Crystal record: MgGe2HfO5 (P3m1)

This crystal was derived from ZnGe2SnO5 (P3m1; itself made from Ge2Sb2Te5 by substitution) by replacing Zn by Mg, then replacing Sn by Hf.

How was it computed?
The geometry is from rVV10 (420 eV cutoff) under symmetry constraints. Values from r2SCAN+rVV10 follow a separate relaxation.

Computing times, on virtual CPUs of a shared Intel Xeon (Granite Rapids) server
Method | k-points | One run
rVV10 | 11×11×2 | 2.1 min on 1 CPU
r2SCAN+rVV10 | 11×11×2 | 82 s on 1 CPU
One run is the wall time to compute the 9-atom cell from scratch, at fixed geometry with those k-points, plus any analysis of its bands, orbitals and charges, which differs between methods.

A machine-learned potential finds that this structure, once disturbed, distorts and gains at least 204 meV per atom. The geometry comes from the rVV10 functional, which tends to make lattice constants too large, by up to about 3%.

Where are the atoms?
The crystal is trigonal (P3m1). Its primitive cell in JSON:
{"lattice_angstrom": [[3.2518, 0.0, 0.0], [-1.6259, 2.8161, 0.0], [0.0, 0.0, 15.0711]], "species": ["O", "O", "O", "O", "O", "Mg", "Ge", "Ge", "Hf"], "fractional": [[0.0, 0.0, 0.0296], [0.6667, 0.3333, 0.782], [0.3333, 0.6667, 0.2808], [0.3333, 0.6667, 0.6032], [0.6667, 0.3333, 0.4109], [0.0, 0.0, 0.6138], [0.3333, 0.6667, 0.8415], [0.6667, 0.3333, 0.0893], [0.0, 0.0, 0.3487]]}

What does the calculation predict?
Band gap (eV): rVV10 gives 0.78, r2SCAN+rVV10 gives 1.28
Formation energy (eV/atom): rVV10 gives −2.106, r2SCAN+rVV10 gives −2.082
Volume per atom (Å³): rVV10 gives 15.33, r2SCAN+rVV10 gives 15.00
Harmonic-mean electron mass (m_e): rVV10 gives 0.649, r2SCAN+rVV10 gives 0.672

In rVV10 the gap is indirect; the valence edge is mainly O p.